Relaxed structures: NpPd5Al2

The amount of In in NpPd5Al2 was varied, by putting it in place of one Al atom in cells of 32 and 16 atoms. In each cell the atoms and the lattice relaxed.

NpPd5Al2 (I4/mmm), spin-polarized, not the ground state, relaxed in PBEsol (our DFT code):
{"group": "I4/mmm", "cell": {"a": 4.111, "c": 14.802}, "sites": [["Al", "4e", 0, 0, 0.2531], ["Np", "2a", 0, 0, 0], ["Pd", "2b", 0, 0, 0.5], ["Pd", "8g", 0, 0.5, 0.1441]]}

NpPd5Al2 (I4/mmm), spin-polarized, not the ground state, relaxed in LDA (our DFT code):
{"group": "I4/mmm", "cell": {"a": 4.071, "c": 14.669}, "sites": [["Al", "4e", 0, 0, 0.2531], ["Np", "2a", 0, 0, 0], ["Pd", "2b", 0, 0, 0.5], ["Pd", "8g", 0, 0.5, 0.1436]]}

NpPd5Al2 (I4/mmm), spin-polarized, not the ground state, relaxed in r2SCAN (VASP):
{"group": "I4/mmm", "cell": {"a": 4.146, "c": 14.936}, "sites": [["Al", "4e", 0, 0, 0.2532], ["Np", "2a", 0, 0, 0], ["Pd", "2b", 0, 0, 0.5], ["Pd", "8g", 0, 0.5, 0.1455]]}

NpPd5Al2 (I4/mmm), spin-polarized, not the ground state, relaxed in MS-PBEl (VASP):
{"group": "I4/mmm", "cell": {"a": 4.142, "c": 14.756}, "sites": [["Al", "4e", 0, 0, 0.2531], ["Np", "2a", 0, 0, 0], ["Pd", "2b", 0, 0, 0.5], ["Pd", "8g", 0, 0.5, 0.144]]}

In substituting for Al in NpPd5Al2 (I4/mmm), 25% In, spin-polarized, not the ground state, relaxed in PBEsol (our DFT code):
16
Lattice="4.1587 4.1587 0 4.1508 -4.1508 0 -2.0794 -2.0794 -7.4332" pbc="T T T"
Pd 4.155 0.004 -7.414
Np 2.079 2.079 -7.41
Pd 2.138 -4.147 -5.352
Pd 4.147 -2.138 -5.352
Pd 0.004 -2.013 -5.352
Pd 2.013 -0.004 -5.352
Al 0 0 -3.758
In 4.155 0.004 -3.773
Al 2.075 -2.075 -3.653
Al 2.079 2.079 -3.653
Pd 4.15 -2.128 -2.088
Pd 2.023 -0.001 -2.088
Pd 6.286 0.009 -2.088
Pd 4.16 2.135 -2.088
Np 4.155 0.004 -0.017
Pd 2.079 2.079 -0.025

In substituting for Al in NpPd5Al2 (I4/mmm), 25% In, spin-polarized, not the ground state, relaxed in LDA (our DFT code):
16
Lattice="4.109 4.109 0 4.1012 -4.1012 0 -2.0545 -2.0545 -7.3914" pbc="T T T"
Pd 4.105 0.004 -7.372
Np 2.054 2.054 -7.367
Pd 2.108 -4.098 -5.337
Pd 4.098 -2.108 -5.337
Pd 0.004 -1.993 -5.337
Pd 1.993 -0.004 -5.337
Al 0 0 -3.741
In 4.105 0.004 -3.746
Al 2.051 -2.051 -3.633
Al 2.054 2.054 -3.632
Pd 4.1 -2.103 -2.063
Pd 1.999 -0.001 -2.063
Pd 6.212 0.009 -2.063
Pd 4.11 2.11 -2.063
Np 4.105 0.004 -0.019
Pd 2.054 2.054 -0.025

In substituting for Al in NpPd5Al2 (I4/mmm), 25% In, spin-polarized, not the ground state, relaxed in MS-PBEl (VASP):
16
Lattice="4.1869 4.1869 0 4.1832 -4.1832 0 -2.0934 -2.0934 -7.4168" pbc="T T T"
Pd 4.185 0.002 -7.399
Np 2.093 2.093 -7.396
Pd 2.158 -4.179 -5.34
Pd 4.179 -2.158 -5.34
Pd 0.004 -2.025 -5.34
Pd 2.025 -0.004 -5.34
In 4.185 0.002 -3.775
Al 0 0 -3.745
Al 2.092 -2.092 -3.645
Al 2.093 2.093 -3.643
Pd 4.182 -2.145 -2.083
Pd 2.038 -0.001 -2.083
Pd 6.332 0.005 -2.083
Pd 4.188 2.148 -2.083
Np 4.185 0.002 -0.014
Pd 2.093 2.093 -0.023
